Crystal record: Ti4CoAl7 (Imm2)

The starting structure is that of TiAl2 (I4_1/amd), with 1/8 of the Al replaced by Co in one ordered arrangement.

Method
PBE: plane-wave DFT (Quantum ESPRESSO), gave the structure
SevenNet-l3i5: machine-learned potential, relaxed for itself

Computing times, on virtual CPUs of a shared server
Method | k-points | One run
PBE (Quantum ESPRESSO) | 8×8×8 | 4 min on 16 CPUs
SCAN (VASP) | 8×8×8 | not given
SevenNet-l3i5 | n/a | under 1 s on 1 CPU
One run is the wall time to compute the 12-atom cell from scratch, at fixed geometry with those k-points, plus any analysis of its bands, orbitals and charges, which differs between methods.

The density of states is a broadened average over interpolated bands, and can be 20% or more from the value at the Fermi level itself. The properties listed below are for a state with no moment on Co.

Properties
Formation energy (eV/atom): PBE gives −0.409, SevenNet-l3i5 gives −0.453
Volume per atom (Å³): PBE gives 15.36, SevenNet-l3i5 gives 15.33
Bulk modulus (GPa): SevenNet-l3i5 gives 121
Density of states within 0.4 eV of E_F (states/eV per atom): PBE gives 0.63

It has no band gap in PBE. The force field EAM disagrees on the bulk modulus, giving 72 GPa.

Stability
At 0 K, SevenNet-l3i5 finds no imaginary vibration in a supercell of 48 atoms.

Structure
The crystal is orthorhombic (Imm2). Its primitive cell in POSCAR format:
Ti4CoAl7
1.0
-3.8851 0 0
0 -3.914 0
-1.9426 1.957 12.124
Al Ti Co
7 4 1
Direct
0.4082 0.5918 0.1835
0.2552 0.7448 0.4896
0.7554 0.2446 0.4891
0.6655 0.8345 0.6691
0.9984 0.5016 0.0033
0.4982 0.0018 0.0037
0.5865 0.4135 0.827
0.1727 0.3272 0.6545
0.9191 0.0809 0.1618
0.3314 0.1686 0.3371
0.0776 0.9224 0.8448
0.8317 0.6683 0.3365